Relaxed structures: AuGaI4

In AuGaI4 at 3 GPa, every I atom was replaced by Cl or Br. Each began in the structure of AuGaI4, and the atoms and the lattice relaxed at 3 GPa within its symmetry.

AuGaI4 (C2/m), at 3 GPa, relaxed in PBE+D3(BJ) (Quantum ESPRESSO) (doubtful):
{"group": "C2/m", "cell": {"a": 13.241, "b": 3.974, "c": 7.149, "beta": 107.97}, "sites": [["Au", "2d", 0, 0.5, 0.5], ["Ga", "2a", 0, 0, 0], ["I", "4i", 0.1218, 0.5, 0.8679], ["I", "4i", 0.1499, 0, 0.3398]]}

AuGaCl4 (C2/m), at 3 GPa, relaxed in PBE+D3(BJ) (Quantum ESPRESSO) (doubtful):
{"group": "C2/m", "cell": {"a": 11.689, "b": 3.525, "c": 6.89, "beta": 114.06}, "sites": [["Au", "2d", 0, 0.5, 0.5], ["Cl", "4i", 0.1077, 0.5, 0.8673], ["Cl", "4i", 0.1626, 0, 0.3008], ["Ga", "2a", 0, 0, 0]]}

AuGaBr4 (C2/m), at 3 GPa, relaxed in PBE+D3(BJ) (Quantum ESPRESSO) (doubtful):
{"group": "C2/m", "cell": {"a": 12.351, "b": 3.704, "c": 7.008, "beta": 111.29}, "sites": [["Au", "2d", 0, 0.5, 0.5], ["Br", "4i", 0.1153, 0.5, 0.869], ["Br", "4i", 0.1563, 0, 0.3161], ["Ga", "2a", 0, 0, 0]]}
